Monoclinic Al3In2P2Sb3 from first principles

This crystal was modelled from In5As2Sb3 (Cm; itself made from InSb by substitution) by replacing 60% of the In by Al in an ordered pattern, then replacing As by P.

Structure relaxed by r2SCAN in the program VASP. Also run on that structure: the hybrid HSE06 (VASP). Relaxed separately: PBEsol (VASP).

Computing times, on virtual CPUs of a shared AMD EPYC server
Method | k-points | One run
r2SCAN (VASP) | 8×8×8 | not given
r2SCAN (GPAW) | 8×8×8 | 34 min on 8 CPUs
PBEsol (VASP) | 8×8×8 | not given
r2SCAN+D3(BJ) (VASP) | 8×8×8 | not given
TASK (GPAW) | 8×8×8 | 31 min on 8 CPUs
B1WC (VASP) | 4×4×4 | not given
HSE06 (VASP) | 4×4×4 | not given
One run is the wall time to compute the 10-atom cell from scratch, at fixed geometry with those k-points, plus any analysis of its bands, orbitals and charges, which differs between methods.

Spin-orbit coupling is left out of the properties listed below, though the crystal holds Sb. The formation energy's elemental references include orthorhombic P.

data_Al3In2P2Sb3
_symmetry_space_group_name_H-M 'Cm'
_symmetry_Int_Tables_number 8
_cell_length_a 14.136
_cell_length_b 4.298
_cell_length_c 10.46
_cell_angle_alpha 90
_cell_angle_beta 119.18
_cell_angle_gamma 90
loop_
_atom_site_label
_atom_site_fract_x
_atom_site_fract_y
_atom_site_fract_z
P1 0.4067 0 0.3561
P2 0.8098 0 0.9631
Al1 0.9863 0 0.9937
In1 0.2139 0 0.8203
Al2 0.4005 0 0.5787
Al3 0.5875 0 0.3983
In2 0.8111 0 0.2097
Sb1 0.1994 0 0.5416
Sb2 0.5917 0 0.1459
Sb3 0.993 0 0.7427

Band gap (eV): r2SCAN gives 1.20, HSE06 gives 1.49, PBEsol gives 0.75
Formation energy (eV/atom): r2SCAN gives −0.345, PBEsol gives −0.189
Volume per atom (Å³): r2SCAN gives 27.74, PBEsol gives 27.48
Harmonic-mean electron mass (m_e): r2SCAN gives 0.111, PBEsol gives 0.078
Harmonic-mean hole mass (m_e): r2SCAN gives 0.19, PBEsol gives 0.15

In r2SCAN the gap is direct; the valence edge is mainly Sb p.

At 0 K, the machine-learned potential PET-OMat-S finds no imaginary vibration in a supercell of 80 atoms.